GaSbTeO6 (P312)

This crystal was derived from TlSbTeO6 (P312) by replacing Tl by Ga.

The geometry is from HSE06 (our DFT code, 420 eV cutoff) under symmetry constraints. Single-point runs followed with MN15-L (VASP). Values from r2SCAN (our DFT code) and the machine-learned potential MACE-MPA-0 follow a separate relaxation.

Computing times, on virtual CPUs of a shared Intel Xeon server
Method | k-points | One run
HSE06 (our DFT code) | 5×5×4 | 2.7 min on 2 CPUs
r2SCAN (our DFT code) | 5×5×4 | 2.1 min on 1 CPU
MN15-L (VASP) | 5×5×4 | not given
MS2 (GPAW) | 5×5×4 | not given
MACE-MPA-0 | n/a | under 1 s on 1 CPU
One run is the wall time to compute the 9-atom cell from scratch, at fixed geometry with those k-points, plus any analysis of its bands, orbitals and charges, which differs between methods.

Spin-orbit coupling is left out of the properties listed below, though the crystal holds Sb and Te. MN15-L is a nonseparable meta-GGA of the Minnesota family, fitted mostly to molecules. MN15-L typically makes a semiconductor's gap 0.5 eV too narrow.

Band gap (eV): HSE06 gives 2.54, r2SCAN gives 1.44, MN15-L gives 1.81
Formation energy (eV/atom): HSE06 gives −1.016, r2SCAN gives −1.117, MACE-MPA-0 gives −1.281
Volume per atom (Å³): HSE06 gives 15.65, r2SCAN gives 15.29, MACE-MPA-0 gives 15.40
Bulk modulus (GPa): MACE-MPA-0 gives 66
Harmonic-mean electron mass (m_e): r2SCAN gives 0.372
Harmonic-mean hole mass (m_e): r2SCAN gives 0.79
Shear modulus (GPa): MACE-MPA-0 gives 28

In HSE06 the gap is indirect. In our DFT code, PBEsol gives a band gap of 0.65 eV (while in VASP it gives 0.51 eV). LDA in our DFT code disagrees on the band gap, giving 0.33 eV. PBEsol in the program VASP disagrees on the band gap, giving 0.51 eV.

At 0 K, HSE06 finds no imaginary vibration at the zone centre.

The crystal is trigonal, P312 (No. 149), with a = 5.241 Å, c = 5.920 Å. Its sites are O 6l (0.6228, 0.0086, 0.317); Sb 1d (1/3, 2/3, 1/2); Te 1f (2/3, 1/3, 1/2); Ga 1a (0, 0, 0). Ga has 6 O at 2.74 Å; Sb has 6 O at 1.99 Å; Te has 6 O at 1.93 Å.